Relaxed structures: HfSTe

Sheets with different numbers of (0001) layers were taken from layered HfSTe, stacked as in the bulk. Indices refer to the conventional cell of the ordered crystal (P3m1). Each sheet stands free in vacuum, and its atoms and in-plane lattice relaxed.

HfSTe (P3m1), relaxed in PBE+D3(BJ):
{"group": "P3m1", "cell": {"a": 3.741, "c": 6.248}, "sites": [["Hf", "1c", "2/3", "1/3", 0.0312], ["S", "1a", 0, 0, 0.2434], ["Te", "1b", "1/3", "2/3", 0.7254]]}

A sheet of HfSTe (P3m1), 1 layer, relaxed in PBE+D3(BJ):
3
Lattice="3.7629 0 0 -1.8815 3.2588 0 0 0 16.2365" pbc="T T F"
Te 0 0 6.505
Hf 1.881 1.086 8.417
S 0 2.173 9.725

A sheet of HfSTe (P3m1), 5 layers, relaxed in PBE+D3(BJ):
15
Lattice="3.7456 0 0 -1.8728 3.2438 0 0 0 41.2266" pbc="T T F"
Te 0 0 6.503
Hf 1.873 1.081 8.419
S 0 2.163 9.739
Te 0 0 12.76
Hf 1.873 1.081 14.668
S 0 2.163 15.991
Te 0 0 18.998
Hf 1.873 1.081 20.905
S 0 2.163 22.228
Te 0 0 25.235
Hf 1.873 1.081 27.143
S 0 2.163 28.466
Te 0 0 31.486
Hf 1.873 1.081 33.399
S 0 2.163 34.718
